Relaxed structures: ZrTi3Nb3

The outermost plane of Zr on both faces of a (001) film of ZrTi3Nb3 was replaced by Sc, Hf or Ta. The film has 28 atoms in its cell. They relaxed, at the in-plane lattice that an earlier step gave it.

A (001) film of ZrTi3Nb3, about 15 Å thick (on the ordered crystal's own axes), relaxed in PBEsol:
28
Lattice="7.2035 0 0 0 4.7142 0 0 0 27.2268" pbc="T T F"
Zr 4.602 1.179 6.728
Nb 2.429 3.536 7.435
Nb 0.166 1.179 7.841
Nb 4.961 3.536 8.217
Ti 2.665 1.179 8.79
Ti 0.418 3.536 9.217
Ti 5.339 1.179 9.562
Ti 2.989 3.536 10.236
Ti 0.674 1.179 10.714
Ti 5.614 3.536 11.246
Nb 3.522 1.179 11.684
Nb 0.979 3.536 12.185
Nb 5.954 1.179 12.867
Zr 3.702 3.536 13.382
Zr 1.424 1.179 13.845
Nb 6.375 3.536 14.359
Nb 4.146 1.179 15.042
Nb 1.603 3.536 15.542
Ti 6.715 1.179 15.981
Ti 4.452 3.536 16.512
Ti 2.137 1.179 16.991
Ti 6.99 3.536 17.664
Ti 4.708 1.179 18.01
Ti 2.46 3.536 18.437
Nb 0.165 1.179 19.01
Nb 4.96 3.536 19.386
Nb 2.697 1.179 19.792
Zr 0.523 3.536 20.499

A (001) film of ZrTi3Nb3, about 15 Å thick (on the ordered crystal's own axes), relaxed in r2SCAN:
28
Lattice="7.2035 0 0 0 4.7142 0 0 0 27.2268" pbc="T T F"
Zr 4.563 1.179 6.51
Nb 2.412 3.536 7.282
Nb 0.188 1.179 7.657
Nb 4.986 3.536 8.018
Ti 2.657 1.179 8.692
Ti 0.442 3.536 9.156
Ti 5.354 1.179 9.409
Ti 3.058 3.536 10.118
Ti 0.671 1.179 10.667
Ti 5.619 3.536 11.236
Nb 3.594 1.179 11.593
Nb 0.999 3.536 12.038
Nb 5.949 1.179 12.871
Zr 3.692 3.536 13.406
Zr 1.433 1.179 13.821
Nb 6.379 3.536 14.356
Nb 4.126 1.179 15.189
Nb 1.531 3.536 15.634
Ti 6.709 1.179 15.991
Ti 4.454 3.536 16.56
Ti 2.068 1.179 17.108
Ti 6.975 3.536 17.817
Ti 4.684 1.179 18.071
Ti 2.469 3.536 18.535
Nb 0.139 1.179 19.209
Nb 4.937 3.536 19.57
Nb 2.713 1.179 19.944
Zr 0.562 3.536 20.716

A (001) film of ZrTi3Nb3, about 15 Å thick (on the ordered crystal's own axes), with Sc for the outermost Zr, relaxed in PBEsol:
28
Lattice="7.2035 0 0 0 4.7142 0 0 0 26.7714" pbc="T T F"
Sc 4.504 1.179 6.409
Nb 2.423 3.536 7.317
Nb 0.271 1.179 7.589
Nb 4.96 3.536 8.042
Ti 2.689 1.179 8.7
Ti 0.391 3.536 8.911
Ti 5.374 1.179 9.278
Ti 3.005 3.536 10.059
Ti 0.632 1.179 10.503
Ti 5.713 3.536 10.943
Nb 3.423 1.179 11.434
Nb 0.949 3.536 12.094
Nb 5.959 1.179 12.591
Zr 3.719 3.536 13.097
Zr 1.407 1.179 13.674
Nb 6.369 3.536 14.18
Nb 4.176 1.179 14.677
Nb 1.702 3.536 15.337
Ti 6.616 1.179 15.829
Ti 4.494 3.536 16.269
Ti 2.121 1.179 16.713
Ti 6.955 3.536 17.494
Ti 4.734 1.179 17.86
Ti 2.436 3.536 18.072
Nb 0.165 1.179 18.729
Nb 4.854 3.536 19.182
Nb 2.702 1.179 19.455
Sc 0.621 3.536 20.362

A (001) film of ZrTi3Nb3, about 15 Å thick (on the ordered crystal's own axes), with Sc for the outermost Zr, relaxed in r2SCAN:
28
Lattice="7.2035 0 0 0 4.7142 0 0 0 26.7714" pbc="T T F"
Sc 4.418 1.179 6.207
Nb 2.39 3.536 7.155
Nb 0.313 1.179 7.376
Nb 4.94 3.536 7.861
Ti 2.698 1.179 8.609
Ti 0.358 3.536 8.789
Ti 5.414 1.179 9.105
Ti 2.984 3.536 9.972
Ti 0.621 1.179 10.443
Ti 5.695 3.536 10.85
Nb 3.439 1.179 11.339
Nb 0.908 3.536 12.068
Nb 5.953 1.179 12.558
Zr 3.712 3.536 13.075
Zr 1.413 1.179 13.697
Nb 6.376 3.536 14.214
Nb 4.217 1.179 14.703
Nb 1.686 3.536 15.432
Ti 6.633 1.179 15.922
Ti 4.505 3.536 16.328
Ti 2.141 1.179 16.799
Ti 6.915 3.536 17.666
Ti 4.768 1.179 17.983
Ti 2.427 3.536 18.163
Nb 0.186 1.179 18.91
Nb 4.812 3.536 19.395
Nb 2.736 1.179 19.617
Sc 0.707 3.536 20.565

A (001) film of ZrTi3Nb3, about 15 Å thick (on the ordered crystal's own axes), with Hf for the outermost Zr, relaxed in PBEsol:
28
Lattice="7.2035 0 0 0 4.7142 0 0 0 26.7714" pbc="T T F"
Hf 4.571 1.179 6.55
Nb 2.451 3.536 7.203
Nb 0.152 1.179 7.631
Nb 4.951 3.536 7.983
Ti 2.663 1.179 8.613
Ti 0.402 3.536 8.919
Ti 5.329 1.179 9.34
Ti 2.96 3.536 10.021
Ti 0.643 1.179 10.493
Ti 5.655 3.536 10.998
Nb 3.455 1.179 11.435
Nb 0.964 3.536 12.035
Nb 5.953 1.179 12.624
Zr 3.703 3.536 13.115
Zr 1.422 1.179 13.656
Nb 6.376 3.536 14.148
Nb 4.161 1.179 14.736
Nb 1.67 3.536 15.336
Ti 6.674 1.179 15.773
Ti 4.483 3.536 16.278
Ti 2.165 1.179 16.75
Ti 7 3.536 17.432
Ti 4.723 1.179 17.852
Ti 2.463 3.536 18.159
Nb 0.174 1.179 18.789
Nb 4.973 3.536 19.14
Nb 2.675 1.179 19.569
Hf 0.554 3.536 20.222

A (001) film of ZrTi3Nb3, about 15 Å thick (on the ordered crystal's own axes), with Hf for the outermost Zr, relaxed in r2SCAN:
28
Lattice="7.2035 0 0 0 4.7142 0 0 0 26.7714" pbc="T T F"
Hf 4.516 1.179 6.333
Nb 2.399 3.536 7.045
Nb 0.152 1.179 7.423
Nb 4.967 3.536 7.783
Ti 2.625 1.179 8.472
Ti 0.426 3.536 8.917
Ti 5.331 1.179 9.182
Ti 3.038 3.536 9.895
Ti 0.635 1.179 10.441
Ti 5.616 3.536 11.006
Nb 3.575 1.179 11.361
Nb 0.991 3.536 11.821
Nb 5.942 1.179 12.649
Zr 3.689 3.536 13.171
Zr 1.436 1.179 13.601
Nb 6.387 3.536 14.123
Nb 4.134 1.179 14.951
Nb 1.55 3.536 15.41
Ti 6.713 1.179 15.765
Ti 4.49 3.536 16.33
Ti 2.087 1.179 16.876
Ti 6.998 3.536 17.589
Ti 4.7 1.179 17.855
Ti 2.5 3.536 18.299
Nb 0.158 1.179 18.989
Nb 4.973 3.536 19.348
Nb 2.726 1.179 19.727
Hf 0.609 3.536 20.438

A (001) film of ZrTi3Nb3, about 15 Å thick (on the ordered crystal's own axes), with Ta for the outermost Zr, relaxed in PBEsol:
28
Lattice="7.2035 0 0 0 4.7142 0 0 0 26.7714" pbc="T T F"
Ta 4.664 1.179 6.748
Nb 2.512 3.536 7.167
Nb 0.08 1.179 7.548
Nb 5.003 3.536 8
Ti 2.689 1.179 8.459
Ti 0.438 3.536 8.932
Ti 5.354 1.179 9.404
Ti 2.971 3.536 10.001
Ti 0.744 1.179 10.446
Ti 5.609 3.536 11.06
Nb 3.537 1.179 11.472
Nb 0.988 3.536 11.926
Nb 5.967 1.179 12.639
Zr 3.686 3.536 13.171
Zr 1.439 1.179 13.6
Nb 6.361 3.536 14.132
Nb 4.138 1.179 14.845
Nb 1.589 3.536 15.299
Ti 6.72 1.179 15.711
Ti 4.382 3.536 16.325
Ti 2.154 1.179 16.771
Ti 6.974 3.536 17.368
Ti 4.687 1.179 17.84
Ti 2.436 3.536 18.313
Nb 0.122 1.179 18.772
Nb 5.045 3.536 19.223
Nb 2.613 1.179 19.604
Ta 0.462 3.536 20.023

A (001) film of ZrTi3Nb3, about 15 Å thick (on the ordered crystal's own axes), with Ta for the outermost Zr, relaxed in r2SCAN:
28
Lattice="7.2035 0 0 0 4.7142 0 0 0 26.7714" pbc="T T F"
Ta 4.794 1.179 6.55
Nb 2.552 3.536 7.039
Nb 0.173 1.179 7.332
Nb 5.101 3.536 7.837
Ti 2.792 1.179 8.261
Ti 0.508 3.536 8.904
Ti 5.445 1.179 9.273
Ti 3.093 3.536 9.877
Ti 0.862 1.179 10.398
Ti 5.64 3.536 11.043
Nb 3.647 1.179 11.431
Nb 1.05 3.536 11.767
Nb 5.972 1.179 12.636
Zr 3.684 3.536 13.208
Zr 1.441 1.179 13.564
Nb 6.356 3.536 14.136
Nb 4.075 1.179 15.004
Nb 1.479 3.536 15.34
Ti 6.689 1.179 15.728
Ti 4.263 3.536 16.373
Ti 2.032 1.179 16.895
Ti 6.884 3.536 17.499
Ti 4.617 1.179 17.867
Ti 2.333 3.536 18.51
Nb 0.025 1.179 18.934
Nb 4.952 3.536 19.44
Nb 2.573 1.179 19.732
Ta 0.331 3.536 20.221
